Relaxed structures: ZrPtPd2

Films of ZrPtPd2 with (001) faces were cut to different thicknesses. Each has the bulk's composition, and bare surfaces. Indices refer to the conventional cell of the ordered crystal (Cmcm). On the hexagonal axes of the simpler crystal in which Zr and Pd aren't told apart, (001) is of the type {0001}. The in-plane lattice was held at the bulk's, and all atoms relaxed.

The (001) surface of ZrPtPd2 (Cmcm), 4.6 Å film, relaxed in r2SCAN (VASP):
8
Lattice="5.6715 0.0047 0 -2.8095 4.8918 0 0 0 15.3056" pbc="T T F"
Pd 4.304 0.822 6.465
Pt 0.06 3.287 6.521
Pd 2.879 3.303 6.465
Zr 1.445 0.83 6.694
Zr 1.417 4.067 8.611
Pd -0.017 1.594 8.841
Pt 2.802 1.609 8.785
Pd -1.442 4.074 8.841

The (001) surface of ZrPtPd2 (Cmcm), 4.6 Å film, relaxed in PBEsol (VASP):
8
Lattice="5.6261 0 0 -2.791 4.8596 0 0 0 15.3056" pbc="T T F"
Pd 4.258 0.807 6.488
Pt 0.051 3.26 6.542
Pd 2.843 3.272 6.488
Zr 1.426 0.819 6.672
Zr 1.409 4.041 8.634
Pd -0.008 1.588 8.817
Pt 2.784 1.599 8.763
Pd -1.423 4.053 8.817

The (001) surface of ZrPtPd2 (Cmcm), 6.9 Å film, relaxed in r2SCAN (VASP):
12
Lattice="5.6715 0.0047 0 -2.8095 4.8918 0 0 0 17.6111" pbc="T T F"
Pd 4.285 0.807 6.485
Pt 0.077 3.297 6.526
Pd 2.856 3.294 6.485
Zr 1.439 0.826 6.622
Pd -0.047 1.612 8.806
Pt 2.829 1.625 8.806
Pd -1.441 4.039 8.806
Zr 1.406 4.06 8.806
Zr 1.439 0.826 10.989
Pd 4.285 0.807 11.127
Pt 0.077 3.297 11.085
Pd 2.856 3.294 11.127

The (001) surface of ZrPtPd2 (Cmcm), 6.9 Å film, relaxed in PBEsol (VASP):
12
Lattice="5.6261 0 0 -2.791 4.8596 0 0 0 17.6111" pbc="T T F"
Pd 4.245 0.797 6.511
Pt 0.067 3.27 6.543
Pd 2.828 3.265 6.511
Zr 1.424 0.818 6.627
Pd -0.038 1.607 8.806
Pt 2.812 1.615 8.806
Pd -1.422 4.017 8.806
Zr 1.399 4.035 8.806
Zr 1.424 0.818 10.984
Pd 4.245 0.797 11.1
Pt 0.067 3.27 11.068
Pd 2.828 3.265 11.1

The (001) surface of ZrPtPd2 (Cmcm), 9.2 Å film, relaxed in r2SCAN (VASP):
16
Lattice="5.6715 0.0047 0 -2.8095 4.8918 0 0 0 19.9166" pbc="T T F"
Pd 4.302 0.818 6.468
Pt 0.09 3.305 6.5
Pd 2.874 3.303 6.468
Zr 1.453 0.835 6.646
Zr 1.416 4.066 8.743
Pd -0.029 1.625 8.806
Pt 2.847 1.635 8.809
Pd -1.42 4.048 8.806
Pd 4.282 0.849 11.11
Pt 0.015 3.261 11.108
Pd 2.891 3.271 11.11
Zr 1.446 0.831 11.174
Zr 1.409 4.062 13.271
Pd -0.012 1.593 13.449
Pt 2.772 1.592 13.416
Pd -1.44 4.078 13.449

The (001) surface of ZrPtPd2 (Cmcm), 9.2 Å film, relaxed in PBEsol (VASP):
16
Lattice="5.6261 0 0 -2.791 4.8596 0 0 0 19.9166" pbc="T T F"
Pd 4.259 0.805 6.506
Pt 0.079 3.277 6.532
Pd 2.842 3.273 6.506
Zr 1.435 0.824 6.656
Pd -0.026 1.618 8.816
Pt 2.829 1.625 8.813
Pd -1.406 4.022 8.816
Zr 1.406 4.039 8.765
Pd 4.241 0.838 11.101
Pt 0.006 3.235 11.103
Pd 2.861 3.241 11.101
Zr 1.429 0.821 11.152
Zr 1.4 4.035 13.261
Pd -0.007 1.586 13.411
Pt 2.756 1.583 13.385
Pd -1.424 4.055 13.411
